Relaxed structures: PbF2

In strained PbF2, one F atom in 16 was replaced by O, S or Se. All runs used one cell of 24 atoms, in which the atoms and the lattice normal to the strained plane relaxed.

O substituting for F in PbF2 (R-3m), under -3% of biaxial strain in the (111) plane, 1 in 16, spin-polarized, relaxed in PBEsol (VASP):
{"group": "R3m", "cell": {"a": 8.082, "c": 21.015}, "sites": [["F", "3a", 0, 0, 0.1228], ["F", "3a", 0, 0, 0.6304], ["F", "3a", 0, 0, 0.8772], ["F", "9b", 0.0002, 0.5001, 0.3767], ["F", "9b", 0.0009, 0.5004, 0.8779], ["F", "9b", 0.0014, 0.5007, 0.6227], ["F", "9b", 0.1677, 0.3354, 0.4558], ["O", "3a", 0, 0, 0.3716], ["Pb", "3a", 0, 0, 0.0005], ["Pb", "3a", 0, 0, 0.494], ["Pb", "9b", 0.0091, 0.5046, 0.001], ["Pb", "9b", 0.1669, 0.3338, 0.8339]]}

S substituting for F in PbF2 (R-3m), under -3% of biaxial strain in the (111) plane, 1 in 16, spin-polarized, relaxed in PBEsol (VASP):
{"group": "R3m", "cell": {"a": 8.082, "c": 22.087}, "sites": [["F", "3a", 0, 0, 0.1175], ["F", "3a", 0, 0, 0.6221], ["F", "3a", 0, 0, 0.8749], ["F", "9b", 0.0075, 0.5037, 0.8809], ["F", "9b", 0.0086, 0.5043, 0.6205], ["F", "9b", 0.0104, 0.5052, 0.3747], ["F", "9b", 0.1688, 0.3376, 0.4645], ["Pb", "3a", 0, 0, 0.0031], ["Pb", "3a", 0, 0, 0.5058], ["Pb", "9b", 0.0039, 0.502, 0.4991], ["Pb", "9b", 0.1702, 0.3403, 0.3254], ["S", "3a", 0, 0, 0.3813]]}

Se substituting for F in PbF2 (R-3m), under -3% of biaxial strain in the (111) plane, 1 in 16, spin-polarized, relaxed in PBEsol (VASP):
{"group": "R3m", "cell": {"a": 8.082, "c": 23.089}, "sites": [["F", "3a", 0, 0, 0.1151], ["F", "3a", 0, 0, 0.6165], ["F", "3a", 0, 0, 0.8736], ["F", "9b", 0.007, 0.5035, 0.8815], ["F", "9b", 0.0097, 0.5049, 0.6167], ["F", "9b", 0.0135, 0.5067, 0.3677], ["F", "9b", 0.1688, 0.3377, 0.4721], ["Pb", "3a", 0, 0, 0.009], ["Pb", "3a", 0, 0, 0.5086], ["Pb", "9b", 0.0052, 0.5026, 0.5044], ["Pb", "9b", 0.1708, 0.3417, 0.3211], ["Se", "3a", 0, 0, 0.3869]]}
